Relaxed structures: FeAs2

In FeAs2, every As atom was replaced by Pb or Bi. Each began in the structure of FeAs2, and the atoms and the lattice relaxed within its symmetry.

FeAs2 (Pnnm), relaxed in BEEF-vdW (VASP):
{"group": "Pnnm", "cell": {"a": 5.329, "b": 6.025, "c": 2.893}, "sites": [["As", "4g", 0.1785, 0.3613, 0], ["Fe", "2a", 0, 0, 0]]}

FePb2 (P42/mnm), spin-polarized, not the ground state, relaxed in r2SCAN (our DFT code):
{"group": "P4_2/mnm", "cell": {"a": 6.684, "c": 3.573}, "sites": [["Fe", "2a", 0, 0, 0], ["Pb", "4f", 0.2193, 0.7807, 0.5]]}

FePb2 (P42/mnm), spin-polarized, not the ground state, relaxed in BEEF-vdW (VASP) (doubtful):
{"group": "P4_2/mnm", "cell": {"a": 6.694, "c": 3.521}, "sites": [["Fe", "2a", 0, 0, 0], ["Pb", "4f", 0.2185, 0.7815, 0.5]]}

FePb2 (P42/mnm), spin-polarized, not the ground state, relaxed in HSE06 (our DFT code):
{"group": "P4_2/mnm", "cell": {"a": 6.817, "c": 3.601}, "sites": [["Fe", "2a", 0, 0, 0], ["Pb", "4f", 0.2194, 0.7806, 0.5]]}

FeBi2 (Pnnm), spin-polarized, relaxed in PBEsol (our DFT code) (doubtful: it relaxed to a cell whose proportions differ from the given one's by over 8%):
{"group": "Pnnm", "cell": {"a": 5.889, "b": 6.686, "c": 3.441}, "sites": [["Bi", "4g", 0.2059, 0.3498, 0], ["Fe", "2a", 0, 0, 0]]}

FeBi2 (Pnnm), spin-polarized, relaxed in BEEF-vdW (VASP):
{"group": "Pnnm", "cell": {"a": 6.048, "b": 6.934, "c": 3.587}, "sites": [["Bi", "4g", 0.2078, 0.3507, 0], ["Fe", "2a", 0, 0, 0]]}
